Relaxed structures: In2Ga4PAs5

In In2Ga4PAs5, one In atom in 8 (next to 1 As and 3 P) was replaced by Ge or Pb. All runs used one cell of 48 atoms, in which the atoms and the lattice relaxed.

In2Ga4PAs5 (P3m1), relaxed in GAM (VASP):
{"group": "P3m1", "cell": {"a": 4.187, "c": 20.753}, "sites": [["As", "1a", 0, 0, 0.0491], ["As", "1a", 0, 0, 0.3752], ["As", "1c", "2/3", "1/3", 0.2118], ["As", "1c", "2/3", "1/3", 0.538], ["As", "1c", "2/3", "1/3", 0.8678], ["Ga", "1a", 0, 0, 0.1714], ["Ga", "1a", 0, 0, 0.498], ["Ga", "1a", 0, 0, 0.8271], ["Ga", "1c", "2/3", "1/3", 0.3349], ["In", "1c", "2/3", "1/3", 0.6689], ["In", "1c", "2/3", "1/3", 0.9985], ["P", "1a", 0, 0, 0.7113]]}

Ge substituting for In (next to 1 As and 3 P) in In2Ga4PAs5 (P3m1), 1 in 8, spin-polarized, relaxed in r2SCAN (our DFT code):
{"group": "P3m1", "cell": {"a": 8.157, "c": 20.084}, "sites": [["As", "1a", 0, 0, 0.2118], ["As", "1a", 0, 0, 0.5415], ["As", "1a", 0, 0, 0.8693], ["As", "1c", "2/3", "1/3", 0.0504], ["As", "1c", "2/3", "1/3", 0.3733], ["As", "3d", 0.0002, 0.5001, 0.2125], ["As", "3d", 0.0014, 0.5007, 0.8673], ["As", "3d", 0.1658, 0.3315, 0.3748], ["As", "3d", 0.1672, 0.3343, 0.0508], ["As", "3d", 0.5004, 0.0008, 0.5352], ["Ga", "1a", 0, 0, 0.3344], ["Ga", "1c", "2/3", "1/3", 0.1731], ["Ga", "1c", "2/3", "1/3", 0.4953], ["Ga", "1c", "2/3", "1/3", 0.83], ["Ga", "3d", 0.0005, 0.5002, 0.3355], ["Ga", "3d", 0.1652, 0.3304, 0.8284], ["Ga", "3d", 0.1666, 0.3331, 0.4976], ["Ga", "3d", 0.167, 0.334, 0.1731], ["Ge", "1a", 0, 0, 0.6685], ["In", "1a", 0, 0, 0.001], ["In", "3d", 0.0002, 0.5001, 0.9992], ["In", "3d", 0.5013, 0.0027, 0.6656], ["P", "1c", "2/3", "1/3", 0.7123], ["P", "3d", 0.1604, 0.3209, 0.709]]}

Ge substituting for In (next to 1 As and 3 P) in In2Ga4PAs5 (P3m1), 1 in 8, spin-polarized, relaxed in PBEsol (our DFT code):
{"group": "P3m1", "cell": {"a": 8.139, "c": 20.015}, "sites": [["As", "1a", 0, 0, 0.2115], ["As", "1a", 0, 0, 0.5417], ["As", "1a", 0, 0, 0.8693], ["As", "1c", "2/3", "1/3", 0.0502], ["As", "1c", "2/3", "1/3", 0.3733], ["As", "3d", 0.0002, 0.5001, 0.2125], ["As", "3d", 0.0016, 0.5008, 0.867], ["As", "3d", 0.1656, 0.3313, 0.3749], ["As", "3d", 0.1673, 0.3346, 0.0506], ["As", "3d", 0.5004, 0.0008, 0.5353], ["Ga", "1a", 0, 0, 0.3344], ["Ga", "1c", "2/3", "1/3", 0.1731], ["Ga", "1c", "2/3", "1/3", 0.4955], ["Ga", "1c", "2/3", "1/3", 0.8301], ["Ga", "3d", 0.0006, 0.5003, 0.3358], ["Ga", "3d", 0.1651, 0.3303, 0.8283], ["Ga", "3d", 0.1665, 0.333, 0.4979], ["Ga", "3d", 0.1671, 0.3341, 0.1731], ["Ge", "1a", 0, 0, 0.6685], ["In", "1a", 0, 0, 0.0009], ["In", "3d", 0.0002, 0.5001, 0.9989], ["In", "3d", 0.5014, 0.0027, 0.6658], ["P", "1c", "2/3", "1/3", 0.7123], ["P", "3d", 0.1606, 0.3212, 0.7088]]}

Ge substituting for In (next to 1 As and 3 P) in In2Ga4PAs5 (P3m1), 1 in 8, spin-polarized, relaxed in GAM (VASP):
{"group": "P3m1", "cell": {"a": 8.366, "c": 20.595}, "sites": [["As", "1a", 0, 0, 0.2117], ["As", "1a", 0, 0, 0.5429], ["As", "1a", 0, 0, 0.8688], ["As", "1c", "2/3", "1/3", 0.0487], ["As", "1c", "2/3", "1/3", 0.3741], ["As", "3d", 0.0002, 0.5001, 0.2123], ["As", "3d", 0.0009, 0.5005, 0.8664], ["As", "3d", 0.1658, 0.3317, 0.3757], ["As", "3d", 0.1671, 0.3343, 0.0492], ["As", "3d", 0.5005, 0.0009, 0.5371], ["Ga", "1a", 0, 0, 0.335], ["Ga", "1c", "2/3", "1/3", 0.1721], ["Ga", "1c", "2/3", "1/3", 0.4963], ["Ga", "1c", "2/3", "1/3", 0.8274], ["Ga", "3d", 0.0005, 0.5003, 0.3359], ["Ga", "3d", 0.1649, 0.3299, 0.827], ["Ga", "3d", 0.167, 0.334, 0.1723], ["Ga", "3d", 0.167, 0.334, 0.4989], ["Ge", "1a", 0, 0, 0.6699], ["In", "1a", 0, 0, 0.0007], ["In", "3d", 0.0002, 0.5001, 0.9989], ["In", "3d", 0.5016, 0.0032, 0.6675], ["P", "1c", "2/3", "1/3", 0.711], ["P", "3d", 0.16, 0.32, 0.7086]]}

Ge substituting for In (next to 1 As and 3 P) in In2Ga4PAs5 (P3m1), 1 in 8, spin-polarized, relaxed in r2SCAN+rVV10 (our DFT code):
{"group": "P3m1", "cell": {"a": 8.122, "c": 20.018}, "sites": [["As", "1a", 0, 0, 0.2117], ["As", "1a", 0, 0, 0.5416], ["As", "1a", 0, 0, 0.8693], ["As", "1c", "2/3", "1/3", 0.0506], ["As", "1c", "2/3", "1/3", 0.3733], ["As", "3d", 0.0002, 0.5001, 0.2125], ["As", "3d", 0.0014, 0.5007, 0.8673], ["As", "3d", 0.1657, 0.3315, 0.3749], ["As", "3d", 0.1672, 0.3344, 0.0509], ["As", "3d", 0.5004, 0.0007, 0.5352], ["Ga", "1a", 0, 0, 0.3343], ["Ga", "1c", "2/3", "1/3", 0.1731], ["Ga", "1c", "2/3", "1/3", 0.4953], ["Ga", "1c", "2/3", "1/3", 0.8301], ["Ga", "3d", 0.0005, 0.5003, 0.3355], ["Ga", "3d", 0.1653, 0.3305, 0.8283], ["Ga", "3d", 0.1664, 0.3329, 0.4976], ["Ga", "3d", 0.167, 0.334, 0.173], ["Ge", "1a", 0, 0, 0.6685], ["In", "1a", 0, 0, 0.0008], ["In", "3d", 0.0001, 0.5001, 0.999], ["In", "3d", 0.5013, 0.0025, 0.6656], ["P", "1c", "2/3", "1/3", 0.7125], ["P", "3d", 0.1604, 0.3209, 0.7091]]}

Pb substituting for In (next to 1 As and 3 P) in In2Ga4PAs5 (P3m1), 1 in 8, spin-polarized, relaxed in r2SCAN (our DFT code):
{"group": "P3m1", "cell": {"a": 8.174, "c": 20.29}, "sites": [["As", "1a", 0, 0, 0.212], ["As", "1a", 0, 0, 0.5279], ["As", "1a", 0, 0, 0.8692], ["As", "1c", "2/3", "1/3", 0.0516], ["As", "1c", "2/3", "1/3", 0.3731], ["As", "3d", 0.1663, 0.3326, 0.0512], ["As", "3d", 0.1673, 0.3345, 0.3726], ["As", "3d", 0.5, 0.0001, 0.2113], ["As", "3d", 0.5001, 0.0003, 0.5354], ["As", "3d", 0.5007, 0.0013, 0.8708], ["Ga", "1a", 0, 0, 0.3339], ["Ga", "1c", "2/3", "1/3", 0.1724], ["Ga", "1c", "2/3", "1/3", 0.495], ["Ga", "1c", "2/3", "1/3", 0.8304], ["Ga", "3d", 0.1664, 0.3328, 0.1722], ["Ga", "3d", 0.168, 0.336, 0.8319], ["Ga", "3d", 0.1685, 0.3369, 0.4941], ["Ga", "3d", 0.5001, 0.0002, 0.3328], ["In", "1a", 0, 0, 0.9998], ["In", "3d", 0.5002, 0.0004, 0.0011], ["In", "3d", 0.5009, 0.0018, 0.6661], ["P", "1c", "2/3", "1/3", 0.7128], ["P", "3d", 0.1731, 0.3461, 0.7151], ["Pb", "1a", 0, 0, 0.6659]]}

Pb substituting for In (next to 1 As and 3 P) in In2Ga4PAs5 (P3m1), 1 in 8, spin-polarized, relaxed in PBEsol (our DFT code):
{"group": "P3m1", "cell": {"a": 8.168, "c": 20.158}, "sites": [["As", "1a", 0, 0, 0.2119], ["As", "1a", 0, 0, 0.5295], ["As", "1a", 0, 0, 0.8688], ["As", "1c", "2/3", "1/3", 0.0516], ["As", "1c", "2/3", "1/3", 0.3725], ["As", "3d", 0.0002, 0.5001, 0.2115], ["As", "3d", 0.1663, 0.3327, 0.0511], ["As", "3d", 0.167, 0.3339, 0.3725], ["As", "3d", 0.5004, 0.0008, 0.5348], ["As", "3d", 0.5006, 0.0011, 0.8703], ["Ga", "1a", 0, 0, 0.3344], ["Ga", "1c", "2/3", "1/3", 0.1732], ["Ga", "1c", "2/3", "1/3", 0.4945], ["Ga", "1c", "2/3", "1/3", 0.8305], ["Ga", "3d", 0, 0.5, 0.3338], ["Ga", "3d", 0.1665, 0.3329, 0.1729], ["Ga", "3d", 0.1678, 0.3355, 0.8319], ["Ga", "3d", 0.1686, 0.3371, 0.4945], ["In", "1a", 0, 0, 0], ["In", "3d", 0.5002, 0.0004, 0.0012], ["In", "3d", 0.5015, 0.003, 0.6654], ["P", "1c", "2/3", "1/3", 0.7125], ["P", "3d", 0.1732, 0.3463, 0.7142], ["Pb", "1a", 0, 0, 0.6665]]}

Pb substituting for In (next to 1 As and 3 P) in In2Ga4PAs5 (P3m1), 1 in 8, spin-polarized, relaxed in GAM (VASP):
{"group": "P3m1", "cell": {"a": 8.392, "c": 20.792}, "sites": [["As", "1a", 0, 0, 0.2115], ["As", "1a", 0, 0, 0.5292], ["As", "1a", 0, 0, 0.8689], ["As", "1c", "2/3", "1/3", 0.0498], ["As", "1c", "2/3", "1/3", 0.3742], ["As", "3d", 0.0002, 0.5001, 0.5377], ["As", "3d", 0.1665, 0.333, 0.0493], ["As", "3d", 0.1674, 0.3348, 0.3731], ["As", "3d", 0.5001, 0.0001, 0.2107], ["As", "3d", 0.5008, 0.0016, 0.87], ["Ga", "1a", 0, 0, 0.3342], ["Ga", "1c", "2/3", "1/3", 0.1711], ["Ga", "1c", "2/3", "1/3", 0.4971], ["Ga", "1c", "2/3", "1/3", 0.8279], ["Ga", "3d", 0.1663, 0.3327, 0.1709], ["Ga", "3d", 0.168, 0.3361, 0.8308], ["Ga", "3d", 0.1688, 0.3376, 0.4951], ["Ga", "3d", 0.5004, 0.0007, 0.3327], ["In", "1a", 0, 0, 0.9997], ["In", "3d", 0.5001, 0.0001, 0.6693], ["In", "3d", 0.5003, 0.0007, 0.0006], ["P", "1c", "2/3", "1/3", 0.7117], ["P", "3d", 0.1729, 0.3457, 0.715], ["Pb", "1a", 0, 0, 0.6676]]}

Pb substituting for In (next to 1 As and 3 P) in In2Ga4PAs5 (P3m1), 1 in 8, spin-polarized, relaxed in r2SCAN+rVV10 (our DFT code):
{"group": "P3m1", "cell": {"a": 8.139, "c": 20.219}, "sites": [["As", "1a", 0, 0, 0.212], ["As", "1a", 0, 0, 0.528], ["As", "1a", 0, 0, 0.8691], ["As", "1c", "2/3", "1/3", 0.0518], ["As", "1c", "2/3", "1/3", 0.3731], ["As", "3d", 0.1663, 0.3326, 0.0513], ["As", "3d", 0.1673, 0.3345, 0.3726], ["As", "3d", 0.5, 0, 0.2113], ["As", "3d", 0.5002, 0.0003, 0.5353], ["As", "3d", 0.5007, 0.0014, 0.8708], ["Ga", "1a", 0, 0, 0.3339], ["Ga", "1c", "2/3", "1/3", 0.1725], ["Ga", "1c", "2/3", "1/3", 0.4949], ["Ga", "1c", "2/3", "1/3", 0.8305], ["Ga", "3d", 0.1664, 0.3328, 0.1722], ["Ga", "3d", 0.168, 0.336, 0.832], ["Ga", "3d", 0.1685, 0.337, 0.4941], ["Ga", "3d", 0.5001, 0.0002, 0.3328], ["In", "1a", 0, 0, 0.9996], ["In", "3d", 0.5002, 0.0004, 0.001], ["In", "3d", 0.501, 0.0019, 0.6659], ["P", "1c", "2/3", "1/3", 0.7129], ["P", "3d", 0.1731, 0.3462, 0.7152], ["Pb", "1a", 0, 0, 0.6658]]}
